Relaxed structures: WMo3S4Se4

One point defect at a time was put into WMo3S4Se4: S vacancy (site 3 of 4); Se vacancy (site 2 of 4); Se vacancy (site 4 of 4). The perfect cell has 24 atoms. Its lattice was held, and the atoms relaxed.

WMo3S4Se4 (Cm), relaxed in PBE+D3(BJ):
{"group": "Cm", "cell": {"a": 25.511, "b": 3.216, "c": 5.56, "beta": 101.8}, "sites": [["Mo", "2a", 0.1246, 0, 0.4527], ["Mo", "2a", 0.1249, 0.5, 0.9643], ["Mo", "2a", 0.3753, 0.5, 0.5479], ["S", "2a", 0.0626, 0.5, 0.2333], ["S", "2a", 0.187, 0.5, 0.3515], ["S", "2a", 0.3128, 0, 0.6483], ["S", "2a", 0.4376, 0, 0.7667], ["Se", "2a", 0.0572, 0, 0.7288], ["Se", "2a", 0.1923, 0, 0.8537], ["Se", "2a", 0.3074, 0.5, 0.1464], ["Se", "2a", 0.443, 0.5, 0.2719], ["W", "2a", 0.3751, 0, 0.0345]]}

A neutral S vacancy (site 3 of 4) in WMo3S4Se4 (Cm), 24-atom cell, relaxed in PBE+D3(BJ):
23
Lattice="-1.0896 3.2158 5.4524 1.0896 3.2158 -5.4524 -12.7549 1.6079 0.1119" pbc="T T T"
Se -0.682 3.196 -3.927
S -7.275 3.216 -3.479
Mo -8.976 4.824 -2.915
Mo -2.699 3.248 -2.391
Se -10.995 4.824 -1.392
S -1.354 1.608 -1.279
S -1.337 4.824 -1.247
Se -7.681 1.608 -0.741
Se -7.68 4.824 -0.748
Mo -9.522 3.217 -0.125
Mo -9.522 6.431 -0.125
W -3.232 1.608 0.229
W -3.206 4.824 0.19
Se -5.065 3.215 0.847
Se -5.065 6.432 0.847
S -11.407 3.217 1.355
S -11.408 6.43 1.355
Se -1.772 3.236 1.526
S -8.364 3.215 1.973
Mo -10.063 4.824 2.54
Mo -3.789 3.184 3.061
S -5.49 4.824 3.605
Se -12.083 4.824 4.062

A neutral Se vacancy (site 2 of 4) in WMo3S4Se4 (Cm), 24-atom cell, relaxed in PBE+D3(BJ):
23
Lattice="-1.0896 3.2158 5.4524 1.0896 3.2158 -5.4524 -12.7549 1.6079 0.1119" pbc="T T T"
S -7.292 3.214 -3.491
Mo -8.988 4.824 -2.925
Mo -2.653 3.216 -2.461
S -4.36 4.787 -1.828
Se -11.016 4.824 -1.415
S -1.328 1.589 -1.226
S -1.328 4.843 -1.226
Se -7.705 1.608 -0.752
Se -7.702 4.824 -0.752
Mo -9.545 3.218 -0.136
Mo -9.545 6.43 -0.135
W -3.216 1.542 0.263
W -3.216 4.889 0.263
Se -5.03 3.216 0.834
Se -5.091 6.432 0.871
S -11.427 3.213 1.347
S -11.427 6.435 1.347
Se -1.751 3.216 1.517
S -8.38 3.218 1.961
Mo -10.083 4.824 2.527
Mo -3.765 3.216 3.043
S -5.449 4.861 3.625
Se -12.103 4.824 4.049

A neutral Se vacancy (site 4 of 4) in WMo3S4Se4 (Cm), 24-atom cell, relaxed in PBE+D3(BJ):
23
Lattice="-1.0896 3.2158 5.4524 1.0896 3.2158 -5.4524 -12.7549 1.6079 0.1119" pbc="T T T"
Se -0.645 3.216 -3.923
S -7.302 3.25 -3.512
Mo -9.001 4.824 -2.891
Mo -2.679 3.216 -2.414
S -4.381 4.826 -1.851
S -1.324 1.611 -1.235
S -1.323 4.821 -1.236
Se -7.694 4.824 -0.758
Se -7.724 1.608 -0.721
Mo -9.539 3.261 -0.153
Mo -9.539 6.386 -0.152
W -3.209 1.606 0.241
W -3.209 4.826 0.24
Se -5.056 3.216 0.863
Se -5.06 6.431 0.863
S -11.42 3.229 1.347
S -11.42 6.418 1.347
Se -1.738 3.216 1.518
S -8.391 3.181 1.94
Mo -10.079 4.824 2.527
Mo -3.764 3.216 3.039
S -5.471 4.822 3.602
Se -12.092 4.824 4.042
